Relaxed structures: WFe4Zn

In WFe4Zn, one Fe atom in 16 was replaced by Mn, Co or Au. All runs used one cell of 24 atoms, in which the atoms and the lattice relaxed.

WFe4Zn (F-43m), spin-polarized, relaxed in r2SCAN:
{"group": "F-43m", "cell": {"a": 6.692}, "sites": [["Fe", "16e", 0.1246, 0.1246, 0.6246], ["W", "4a", 0, 0, 0], ["Zn", "4c", 0.25, 0.25, 0.25]]}

WFe4Zn (F-43m), spin-polarized, relaxed in PBEsol:
{"group": "F-43m", "cell": {"a": 6.559}, "sites": [["Fe", "16e", 0.1249, 0.1249, 0.6249], ["W", "4a", 0, 0, 0], ["Zn", "4c", 0.25, 0.25, 0.25]]}

Mn substituting for Fe in WFe4Zn (F-43m), 1 in 16, spin-polarized, relaxed in r2SCAN:
{"group": "R3m", "cell": {"a": 9.438, "c": 11.597}, "sites": [["Fe", "9b", 0.0012, 0.5006, 0.6247], ["Fe", "9b", 0.0834, 0.1667, 0.7926], ["Fe", "9b", 0.1659, 0.0829, 0.4569], ["Fe", "18c", 0.0833, 0.4162, 0.7922], ["Mn", "3a", 0, 0, 0.6237], ["W", "3a", 0, 0, 0], ["W", "9b", 0.1673, 0.3345, 0.3335], ["Zn", "3a", 0, 0, 0.2497], ["Zn", "9b", 0.0007, 0.5003, 0.2501]]}

Mn substituting for Fe in WFe4Zn (F-43m), 1 in 16, spin-polarized, relaxed in PBEsol:
{"group": "R3m", "cell": {"a": 9.274, "c": 11.356}, "sites": [["Fe", "9b", 0.0001, 0.5, 0.6248], ["Fe", "9b", 0.0836, 0.1671, 0.7914], ["Fe", "9b", 0.1662, 0.0831, 0.4591], ["Fe", "18c", 0.0835, 0.4165, 0.7917], ["Mn", "3a", 0, 0, 0.6246], ["W", "3a", 0, 0, 0.0004], ["W", "9b", 0.0001, 0.5001, 0.9996], ["Zn", "3a", 0, 0, 0.2504], ["Zn", "9b", 0.1669, 0.3338, 0.5832]]}

Co substituting for Fe in WFe4Zn (F-43m), 1 in 16, spin-polarized, relaxed in r2SCAN:
{"group": "R3m", "cell": {"a": 9.472, "c": 11.583}, "sites": [["Co", "3a", 0, 0, 0.6249], ["Fe", "9b", 0.0837, 0.1674, 0.7909], ["Fe", "9b", 0.1667, 0.0834, 0.4595], ["Fe", "9b", 0.167, 0.334, 0.9581], ["Fe", "18c", 0.0837, 0.4167, 0.7917], ["W", "3a", 0, 0, 0.9997], ["W", "9b", 0.0001, 0.5001, 0.9999], ["Zn", "3a", 0, 0, 0.2506], ["Zn", "9b", 0.1671, 0.3341, 0.5833]]}

Co substituting for Fe in WFe4Zn (F-43m), 1 in 16, spin-polarized, relaxed in PBEsol:
{"group": "R3m", "cell": {"a": 9.25, "c": 11.366}, "sites": [["Co", "3a", 0, 0, 0.6239], ["Fe", "9b", 0.0833, 0.1666, 0.7928], ["Fe", "9b", 0.1668, 0.3336, 0.9578], ["Fe", "9b", 0.1669, 0.0834, 0.4578], ["Fe", "18c", 0.0836, 0.4162, 0.7914], ["W", "3a", 0, 0, 0.0007], ["W", "9b", 0.1672, 0.3343, 0.3338], ["Zn", "3a", 0, 0, 0.2501], ["Zn", "9b", 0.0006, 0.5003, 0.2501]]}

Au substituting for Fe in WFe4Zn (F-43m), 1 in 16, spin-polarized, relaxed in r2SCAN:
{"group": "R3m", "cell": {"a": 9.524, "c": 11.867}, "sites": [["Au", "3a", 0, 0, 0.6231], ["Fe", "9b", 0.0848, 0.1696, 0.7981], ["Fe", "9b", 0.1667, 0.3334, 0.9583], ["Fe", "9b", 0.1699, 0.085, 0.4501], ["Fe", "18c", 0.0837, 0.4169, 0.7921], ["W", "3a", 0, 0, 0.0008], ["W", "9b", 0.0083, 0.5042, 0.0023], ["Zn", "3a", 0, 0, 0.2463], ["Zn", "9b", 0.1702, 0.3405, 0.5838]]}

Au substituting for Fe in WFe4Zn (F-43m), 1 in 16, spin-polarized, relaxed in PBEsol:
{"group": "R3m", "cell": {"a": 9.297, "c": 11.632}, "sites": [["Au", "3a", 0, 0, 0.6207], ["Fe", "9b", 0.0054, 0.5027, 0.6244], ["Fe", "9b", 0.0835, 0.167, 0.7998], ["Fe", "9b", 0.1688, 0.0844, 0.4446], ["Fe", "18c", 0.0833, 0.4163, 0.793], ["W", "3a", 0, 0, 0.0043], ["W", "9b", 0.0114, 0.5057, 0.0044], ["Zn", "3a", 0, 0, 0.2442], ["Zn", "9b", 0.1686, 0.3372, 0.5844]]}
